Computed properties of CdGe2As2 (R-3m)

CdGe2As2 was derived from CdSn2As2 (R-3m) by replacing Sn by Ge.

Our DFT code relaxed the cell in r2SCAN+rVV10, with our DFT code's soft PAW datasets, plane waves to 500 eV, Gaussian smearing of 0.1 eV. A copy was also relaxed with rVV10 (our DFT code), rev-vdW-DF2 (VASP) and BEEF-vdW (VASP).

Computing times, on virtual CPUs of a shared AMD EPYC server
Method | k-points | One run
r2SCAN+rVV10 (our DFT code) | 11×11×11 | 75 s on 1 CPU
r2SCAN+rVV10 (VASP) | 11×11×11 | not given
rVV10 (our DFT code) | 11×11×11 | 48 s on 1 CPU
rev-vdW-DF2 (VASP) | 11×11×11 | not given
BEEF-vdW (VASP) | 11×11×11 | not given
r2SCAN+rVV10+SOC (our DFT code) | 11×11×11 | 90 s on 2 CPUs
HSE06 (our DFT code) | 9×9×9 | 41 s on 8 CPUs
HSE12s (our DFT code) | 9×9×9 | 44 s on 8 CPUs
One run is the wall time to compute the 5-atom cell from scratch, at fixed geometry with those k-points, plus any analysis of its bands, orbitals and charges, which differs between methods.

BEEF-vdW is a GGA with nonlocal correlation for dispersion forces, fitted with surface chemistry in mind. The density of states is a broadened average over interpolated bands, and can be 20% or more from the value at the Fermi level itself.

Method | Formation energy (eV/atom) | Volume per atom (Å³) | Density of states at E_F (states/eV per atom) | Highest phonon at Γ (cm⁻¹)
r2SCAN+rVV10 | 0.022 | 20.71 | 0.23 | 214
rVV10 | 0.039 | 22.68 | 0.30 | 192
rev-vdW-DF2 | 0.005 | 21.49 | 0.27 | n/a
BEEF-vdW | 0.054 | 22.67 | 0.31 | n/a

It has no band gap in r2SCAN+rVV10, and the states at the Fermi level are mainly Ge p, As p and Cd s. It has none in HSE06 or HSE12s either.

At 0 K, r2SCAN+rVV10 finds no imaginary vibration at the zone centre, though rVV10 finds almost no stiffness against one strain. In r2SCAN+rVV10 it is unstable against its elements.

{"space_group": "R-3m (No. 166, hexagonal axes)", "abc_angstrom": [3.815, 3.815, 24.639], "angles": [90, 90, 120], "sites": [["As", "6c", 0, 0, 0.4086], ["Cd", "3a", 0, 0, 0], ["Ge", "6c", 0, 0, 0.205]]}